Relaxed structures: Pb7S2Se2Te3

One point defect at a time was put into Pb7S2Se2Te3: Pb-on-Se antisite; Se-on-Te antisite (site 2 of 2); Pb vacancy (next to 2 Se and 4 Te). The perfect cell has 28 atoms. Its lattice was held, and the atoms relaxed.

Pb7S2Se2Te3 (P-1), relaxed in r2SCAN:
{"group": "P-1", "cell": {"a": 4.422, "b": 9.981, "c": 10.826, "alpha": 68.76, "beta": 90.0, "gamma": 77.2}, "sites": [["Pb", "1a", 0, 0, 0], ["Pb", "2i", 0.1405, 0.7191, 0.4178], ["Pb", "2i", 0.2925, 0.4146, 0.8787], ["Pb", "2i", 0.4273, 0.1459, 0.2652], ["S", "2i", 0.1382, 0.7237, 0.9294], ["Se", "2i", 0.4244, 0.1511, 0.7941], ["Te", "1b", 0, 0, 0.5], ["Te", "2i", 0.2879, 0.4243, 0.3503]]}

Pb7S2Se2Te3 (P-1), relaxed in PBEsol:
{"group": "P-1", "cell": {"a": 4.367, "b": 9.826, "c": 10.696, "alpha": 68.66, "beta": 90.0, "gamma": 77.16}, "sites": [["Pb", "1a", 0, 0, 0], ["Pb", "2i", 0.1405, 0.7189, 0.4163], ["Pb", "2i", 0.2891, 0.4212, 0.8781], ["Pb", "2i", 0.4287, 0.1428, 0.2648], ["S", "2i", 0.1394, 0.7212, 0.9292], ["Se", "2i", 0.4243, 0.1514, 0.7944], ["Te", "1b", 0, 0, 0.5], ["Te", "2i", 0.2888, 0.4226, 0.3512]]}

A neutral Pb-on-Se antisite in Pb7S2Se2Te3 (P-1), 28-atom cell, relaxed in r2SCAN:
28
Lattice="0 -8.8433 0 9.733 -2.2108 0.0367 -4.0599 4.4217 10.0354" pbc="T T T"
S 6.799 -6.628 0.778
S 6.773 -2.207 0.757
Pb 3.489 -2.209 1.222
Pb 3.675 -6.617 1.281
Pb 0.642 -6.637 2.046
Se 0.642 -2.218 2.064
Pb 7.224 -8.838 2.642
Pb 7.225 -4.408 2.753
Te 4.211 -4.429 3.574
Te 4.207 -0.005 3.589
Pb 1.07 -0.076 4.133
Pb 1.026 -4.367 4.162
Te -1.984 -4.408 5.072
Te -1.968 -0.017 5.073
Pb 4.636 -6.628 5.881
Pb 4.675 -2.217 5.897
Te 1.526 -6.634 6.52
Te 1.532 -2.197 6.547
Pb -1.607 -2.203 7.384
Pb -1.577 2.215 7.399
Se 5.09 -4.411 7.978
Se 5.088 -0.034 7.957
Pb 1.926 -4.446 8.767
Pb 1.954 0.031 8.776
S -0.887 -4.461 9.349
S -0.86 0.03 9.364
Pb 5.416 -2.197 10.039
Pb 5.421 2.206 10.04

A neutral Pb-on-Se antisite in Pb7S2Se2Te3 (P-1), 28-atom cell, relaxed in PBEsol:
28
Lattice="0 -8.7347 0 9.5805 -2.1837 0.02 -4.013 4.3674 9.9149" pbc="T T T"
S 6.68 -6.545 0.738
S 6.639 -2.19 0.721
Pb 3.713 -6.514 1.184
Pb 3.518 -2.174 1.205
Pb 0.677 -6.581 2.042
Se 0.621 -2.187 2.016
Pb 7.139 -8.746 2.654
Pb 7.148 -4.361 2.672
Te 4.112 -4.368 3.498
Te 4.127 0.017 3.491
Pb 0.998 -4.317 4.117
Pb 1.018 -0.078 4.157
Te -2.006 -4.353 4.989
Te -1.993 -0.019 5
Pb 4.532 -6.536 5.807
Pb 4.553 -2.187 5.803
Te 1.441 -6.541 6.429
Te 1.453 -2.196 6.486
Pb -1.606 -2.183 7.326
Pb -1.58 2.198 7.311
Se 4.924 -0.028 7.847
Se 4.926 -4.359 7.854
Pb 1.97 -4.399 8.709
Pb 1.966 0.034 8.684
S -1.012 -4.386 9.227
S -0.966 0.031 9.222
Pb 5.472 -2.159 9.909
Pb 5.469 2.146 9.906

A neutral Se-on-Te antisite (site 2 of 2) in Pb7S2Se2Te3 (P-1), 28-atom cell, relaxed in r2SCAN:
{"group": "P-1", "cell": {"a": 8.843, "b": 9.981, "c": 11.694, "alpha": 65.22, "beta": 67.78, "gamma": 77.2}, "sites": [["Pb", "2i", 0.0432, 0.5776, 0.1209], ["Pb", "2i", 0.1054, 0.73, 0.4219], ["Pb", "2i", 0.1644, 0.8601, 0.7287], ["Pb", "2i", 0.253, 0.9902, 0.9958], ["Pb", "2i", 0.3211, 0.1472, 0.2725], ["Pb", "2i", 0.3855, 0.2813, 0.5836], ["Pb", "2i", 0.4575, 0.4074, 0.8793], ["S", "2i", 0.1427, 0.29, 0.0723], ["S", "2i", 0.3563, 0.7365, 0.9217], ["Se", "1b", 0, 0, 0.5], ["Se", "2i", 0.0664, 0.1485, 0.7922], ["Se", "2i", 0.435, 0.8496, 0.2053], ["Te", "1f", 0.5, 0, 0.5], ["Te", "2i", 0.2165, 0.4293, 0.3523], ["Te", "2i", 0.2815, 0.5744, 0.6516]]}

A neutral Se-on-Te antisite (site 2 of 2) in Pb7S2Se2Te3 (P-1), 28-atom cell, relaxed in PBEsol:
{"group": "P-1", "cell": {"a": 8.735, "b": 9.826, "c": 11.553, "alpha": 65.11, "beta": 67.79, "gamma": 77.16}, "sites": [["Pb", "2i", 0.0457, 0.5802, 0.1197], ["Pb", "2i", 0.107, 0.7287, 0.4212], ["Pb", "2i", 0.1637, 0.8614, 0.7289], ["Pb", "2i", 0.2524, 0.9967, 0.9975], ["Pb", "2i", 0.3218, 0.1427, 0.2722], ["Pb", "2i", 0.3871, 0.2818, 0.5835], ["Pb", "2i", 0.4568, 0.4175, 0.88], ["S", "2i", 0.1446, 0.2806, 0.0718], ["S", "2i", 0.3579, 0.7277, 0.9218], ["Se", "1b", 0, 0, 0.5], ["Se", "2i", 0.065, 0.1509, 0.7937], ["Se", "2i", 0.4339, 0.85, 0.2062], ["Te", "1f", 0.5, 0, 0.5], ["Te", "2i", 0.2167, 0.4297, 0.3519], ["Te", "2i", 0.2809, 0.5758, 0.6511]]}

A neutral Pb vacancy (next to 2 Se and 4 Te) in Pb7S2Se2Te3 (P-1), 28-atom cell, relaxed in r2SCAN:
27
Lattice="0 -8.8433 0 9.733 -2.2108 0.0367 -4.0599 4.4217 10.0354" pbc="T T T"
Pb 9.622 -6.636 0.089
Pb 9.616 -2.185 0.059
S 6.865 -6.576 0.836
S 6.865 -2.267 0.812
Pb 3.419 -6.648 1.247
Pb 3.438 -2.185 1.27
Se 0.623 -6.529 2.009
Se 0.638 -2.308 2.036
Pb 7.131 -8.86 2.707
Pb 7.307 -4.4 2.669
Te 4.227 -4.404 3.559
Te 4.14 -0.007 3.558
Pb 1.05 -4.437 4.111
Te -1.977 -4.444 5.099
Te -1.981 0.012 5.124
Pb 4.685 -2.168 5.797
Pb 4.598 -6.648 5.891
Te 1.528 -6.653 6.541
Te 1.525 -2.214 6.543
Pb -1.597 -2.195 7.349
Pb -1.589 2.181 7.362
Se 5.113 0.076 7.945
Se 5.089 -4.491 7.965
Pb 1.953 -4.422 8.681
Pb 2.008 -0.023 8.792
S -0.979 -4.402 9.37
S -0.88 -0.024 9.364

A neutral Pb vacancy (next to 2 Se and 4 Te) in Pb7S2Se2Te3 (P-1), 28-atom cell, relaxed in PBEsol:
27
Lattice="0 -8.7347 0 9.5805 -2.1837 0.02 -4.013 4.3674 9.9149" pbc="T T T"
Pb 9.519 -6.562 0.086
Pb 9.525 -2.159 0.081
S 6.682 -6.508 0.775
S 6.69 -2.231 0.756
Pb 3.437 -6.569 1.243
Pb 3.456 -2.159 1.24
Se 0.605 -6.477 2.011
Se 0.625 -2.247 2.022
Pb 7.205 -4.344 2.638
Pb 7.029 -8.75 2.661
Te 4.142 -4.353 3.493
Te 4.037 -0.005 3.501
Pb 1.031 -4.375 4.11
Te -1.983 -4.384 5.005
Te -1.917 0.017 5.019
Pb 4.506 -6.572 5.804
Pb 4.627 -2.151 5.759
Te 1.455 -6.597 6.412
Te 1.483 -2.169 6.422
Pb -1.569 -2.162 7.272
Pb -1.576 2.158 7.304
Se 4.983 -4.413 7.85
Se 4.982 0.054 7.851
Pb 1.951 -4.371 8.565
Pb 1.999 -0.024 8.703
S -1.024 -4.355 9.223
S -0.962 -0.009 9.234
